Relaxed structures: GaSb

A uniaxial stress strained GaSb along [111]. Positive strain is tensile. The atoms and the rest of the lattice relaxed, so that the only stress is the imposed one.

GaSb (F-43m), relaxed in LDA (GPAW):
{"group": "F-43m", "cell": {"a": 6.044}, "sites": [["Ga", "4a", 0, 0, 0], ["Sb", "4d", 0.25, 0.25, 0.75]]}

GaSb (F-43m), -3% uniaxial strain along [111], relaxed in LDA (GPAW):
{"group": "R3m", "cell": {"a": 4.305, "c": 10.155}, "sites": [["Ga", "3a", 0, 0, 0.9979], ["Sb", "3a", 0, 0, 0.2521]]}

GaSb (F-43m), -3% uniaxial strain along [111], relaxed in PBEsol (VASP):
{"group": "R3m", "cell": {"a": 4.351, "c": 10.27}, "sites": [["Ga", "3a", 0, 0, 0.998], ["Sb", "3a", 0, 0, 0.252]]}

GaSb (F-43m), -3% uniaxial strain along [111], relaxed in rev-vdW-DF2 (CP2K):
{"group": "R3m", "cell": {"a": 4.433, "c": 10.46}, "sites": [["Ga", "3a", 0, 0, 0.998], ["Sb", "3a", 0, 0, 0.252]]}

GaSb (F-43m), -1.5% uniaxial strain along [111], relaxed in LDA (GPAW):
{"group": "R3m", "cell": {"a": 4.288, "c": 10.312}, "sites": [["Ga", "3a", 0, 0, 0.999], ["Sb", "3a", 0, 0, 0.251]]}

GaSb (F-43m), -1.5% uniaxial strain along [111], relaxed in PBEsol (VASP):
{"group": "R3m", "cell": {"a": 4.336, "c": 10.429}, "sites": [["Ga", "3a", 0, 0, 0.999], ["Sb", "3a", 0, 0, 0.251]]}

GaSb (F-43m), -1.5% uniaxial strain along [111], relaxed in rev-vdW-DF2 (CP2K):
{"group": "R3m", "cell": {"a": 4.416, "c": 10.621}, "sites": [["Ga", "3a", 0, 0, 0.9991], ["Sb", "3a", 0, 0, 0.2509]]}

GaSb (F-43m), +1.5% uniaxial strain along [111], relaxed in LDA (GPAW):
{"group": "R3m", "cell": {"a": 4.262, "c": 10.626}, "sites": [["Ga", "3a", 0, 0, 0.9992], ["Sb", "3a", 0, 0, 0.7508]]}

GaSb (F-43m), +1.5% uniaxial strain along [111], relaxed in rev-vdW-DF2 (CP2K):
{"group": "R3m", "cell": {"a": 4.39, "c": 10.945}, "sites": [["Ga", "3a", 0, 0, 0.9993], ["Sb", "3a", 0, 0, 0.7507]]}

GaSb (F-43m), +3% uniaxial strain along [111], relaxed in LDA (GPAW):
{"group": "R3m", "cell": {"a": 4.252, "c": 10.783}, "sites": [["Ga", "3a", 0, 0, 0.0016], ["Sb", "3a", 0, 0, 0.2484]]}

GaSb (F-43m), +3% uniaxial strain along [111], relaxed in PBEsol (VASP):
{"group": "R3m", "cell": {"a": 4.299, "c": 10.906}, "sites": [["Ga", "3a", 0, 0, 0.0015], ["Sb", "3a", 0, 0, 0.2485]]}

GaSb (F-43m), +3% uniaxial strain along [111], relaxed in r2SCAN (VASP):
{"group": "R3m", "cell": {"a": 4.315, "c": 10.941}, "sites": [["Ga", "3a", 0, 0, 0.9986], ["Sb", "3a", 0, 0, 0.7514]]}

GaSb (F-43m), +3% uniaxial strain along [111], relaxed in rev-vdW-DF2 (CP2K):
{"group": "R3m", "cell": {"a": 4.379, "c": 11.107}, "sites": [["Ga", "3a", 0, 0, 0.9986], ["Sb", "3a", 0, 0, 0.7514]]}

GaSb (F-43m), +3% uniaxial strain along [111], other dimensions held, relaxed in LDA (GPAW):
{"group": "R3m", "cell": {"a": 4.274, "c": 10.783}, "sites": [["Ga", "3a", 0, 0, 0.0013], ["Sb", "3a", 0, 0, 0.2487]]}

GaSb (F-43m), +3% uniaxial strain along [111], other dimensions held, relaxed in PBEsol (VASP):
{"group": "R3m", "cell": {"a": 4.323, "c": 10.906}, "sites": [["Ga", "3a", 0, 0, 0.9987], ["Sb", "3a", 0, 0, 0.7513]]}

GaSb (F-43m), +3% uniaxial strain along [111], other dimensions held, relaxed in rev-vdW-DF2 (CP2K):
{"group": "R3m", "cell": {"a": 4.402, "c": 11.107}, "sites": [["Ga", "3a", 0, 0, 0.9989], ["Sb", "3a", 0, 0, 0.7511]]}
